Magnetic moments of Fe2NiP2O8 (P21/c)

The starting structure is Materials Project mp-17631.

VASP relaxed the atoms and the lattice in PBE+U, with PBE PAW potentials (O, P, Fe_pv, Ni_pv), a 520 eV cutoff, Gaussian smearing of 0.05 eV, U = 5.3 eV on Fe d, U = 6.2 eV on Ni d and 4×5×2 k-points along the computed cell's own vectors. r2SCAN was run once at that geometry, with no U, from the same starting spins. The spins are collinear and spin–orbit coupling is left out, so no moment has an orbital part. An atom's moment is the part within a sphere round it, so the atoms' moments needn't add up to the cell's. In a test, such moments on V to Ni lay typically 0.2 to 0.4 μB from measured ordered moments. In a test, a search of spin orders like the one below ended with antiparallel spins for three in four known antiferromagnets, and with parallel ones for seven in eight ferromagnets.

Computing times, on virtual CPUs of a shared Intel Xeon server
Method | k-points | Work | Runs | Total CPU time
PBE+U (VASP) | 4×5×2 | 1 cell of 26 atoms, relaxed | 7 | 11 h
r2SCAN (VASP) | 4×5×2 | 1 cell of 26 atoms, fixed geometry | 1 | 9 h
A total includes any relaxation, mostly from another method's geometry, and further runs for band edges, spin states, other properties or references, whose cells and meshes can differ.

The PBE+U formation energy is against the pure elements, each relaxed by the same method but with no U on Fe or Ni. It includes the fitted corrections of Wang et al. (2021) that the Materials Project uses: −0.687 eV for each O, −2.256 eV for each Fe and −2.541 eV for each Ni. In a test on known compounds, such values lay typically 0.05 eV per atom from measured enthalpies, and over 0.18 in one case of ten. It doesn't show whether the crystal is stable against other compounds.

The crystal is monoclinic (P21/c). Its 26-atom cell in JSON:
{"lattice_angstrom": [[6.097, 0.0, -0.0048], [0.0, 4.7728, 0.0], [-0.0594, 0.0, 10.5263]], "species": ["O", "O", "O", "O", "O", "O", "O", "O", "O", "O", "O", "O", "O", "O", "O", "O", "P", "P", "P", "P", "Fe", "Fe", "Fe", "Fe", "Ni", "Ni"], "fractional": [[0.4731, 0.7281, 0.1582], [0.5269, 0.2281, 0.3418], [0.5269, 0.2719, 0.8418], [0.4731, 0.7719, 0.6582], [0.072, 0.6822, 0.1804], [0.928, 0.1822, 0.3196], [0.928, 0.3178, 0.8196], [0.072, 0.8178, 0.6804], [0.257, 0.8061, 0.4605], [0.743, 0.3061, 0.0395], [0.2812, 0.247, 0.6022], [0.7188, 0.747, 0.8978], [0.7188, 0.753, 0.3978], [0.2812, 0.253, 0.1022], [0.257, 0.6939, 0.9605], [0.743, 0.1939, 0.5395], [0.2636, 0.5747, 0.0977], [0.7364, 0.0747, 0.4023], [0.7364, 0.4253, 0.9023], [0.2636, 0.9253, 0.5977], [0.2367, 0.0217, 0.282], [0.7633, 0.5218, 0.218], [0.7633, 0.9782, 0.718], [0.2367, 0.4782, 0.782], [0.5, 0.0, 0.0], [0.5, 0.5, 0.5]]}

Spin moments in μB, in the same order of atoms:
PBE+U: 0.02 −0.02 0.02 −0.02 0.00 0.00 0.00 0.00 −0.01 0.01 −0.04 0.04 −0.04 0.04 0.01 −0.01 0.00 0.00 0.00 0.00 3.76 −3.76 3.76 −3.76 1.79 −1.79
r2SCAN: 0.03 −0.03 0.03 −0.03 0.00 0.00 0.00 0.00 −0.02 0.02 −0.06 0.06 −0.06 0.06 0.02 −0.02 0.00 0.00 0.00 0.00 3.65 −3.65 3.65 −3.65 1.68 −1.68

Net spin moment of the 26-atom cell: PBE+U gives 0.00 μB, r2SCAN gives 0.00 μB
Formation energy: PBE+U gives −2.254 eV/atom
Volume: PBE+U gives 11.78 Å³ per atom

In PBE+U the state given has antiparallel spins that cancel, and a gap at the computed k-points. Its spins started with sizes of 5 μB on Fe and 3 μB on Ni. The crystal was first relaxed from a start with parallel spins, and two other patterns of signs were then tried at that geometry. The lower lay 8 meV per atom of Fe or Ni below the first state, so it was relaxed in its turn and is the one given. The first had parallel spins, with a net moment of 20.00 μB for this cell. So small a difference leaves the true order open. The relaxation kept the symmetry of the atoms and their starting spins. Any distortions of under 0.02 Å were then averaged out.